Crystal record: Pd4Te5Se3 (R3)

Pd4Te5Se3 was derived from PdS2 (Pbca) by replacing S by Te, then replacing 37.5% of the Te by Se in an ordered pattern.

The geometry is from r2SCAN (our DFT code, 500 eV cutoff) under symmetry constraints. Values from PBEsol (VASP), the machine-learned potential PET-OMAD-S and LDA (our DFT code) follow a separate relaxation.

Computing times, on virtual CPUs of a shared Intel Xeon (Granite Rapids) server
Method | k-points | One run
r2SCAN (our DFT code) | 5×5×5 | 3.3 min on 2 CPUs
r2SCAN (GPAW) | 5×5×5 | not given
PBEsol (VASP) | 5×5×5 | not given
LDA (our DFT code) | 5×5×5 | 57 s on 1 CPU
PET-OMAD-S | n/a | under 1 s on 1 CPU
One run is the wall time to compute the 12-atom cell from scratch, at fixed geometry with those k-points, plus any analysis of its bands, orbitals and charges, which differs between methods.

The density of states is a broadened average over interpolated bands, and can be 20% or more from the value at the Fermi level itself.

The crystal is trigonal (R3). Its primitive cell in extended XYZ format, in Å:
12
Lattice="6.53 -0.0012 -0.0012 -0.0012 6.53 0.0012 -0.0012 0.0012 6.53" pbc="T T T"
Se 4.002 0.748 0.753
Se 2.515 4.018 2.528
Se 5.775 5.792 4.014
Te 0.792 2.473 5.737
Te 0.775 0.753 2.488
Te 4.041 2.49 4.017
Te 5.706 4.088 0.823
Te 2.51 5.754 5.755
Pd 3.288 6.505 3.241
Pd 0.017 3.307 3.272
Pd 3.258 3.246 0.041
Pd 6.487 0.007 6.51

At 0 K, PET-OMAD-S finds no imaginary vibration at the zone centre. Its r2SCAN energy of mixing from PdTe2 and PdSe2 in the Pa-3 structure is +5 meV/atom.

Property | r2SCAN | PBEsol | PET-OMAD-S | LDA
Formation energy (eV/atom) | −0.288 | −0.318 | −0.294 | −0.323
Volume per atom (Å³) | 23.20 | 22.00 | 22.10 | 21.49
Bulk modulus (GPa) | n/a | n/a | 84 | n/a
Density of states within 0.4 eV of E_F (states/eV per atom) | 0.55 | 0.54 | n/a | 0.53

It has no band gap in r2SCAN, and the states at the Fermi level are mainly Te p and Pd d.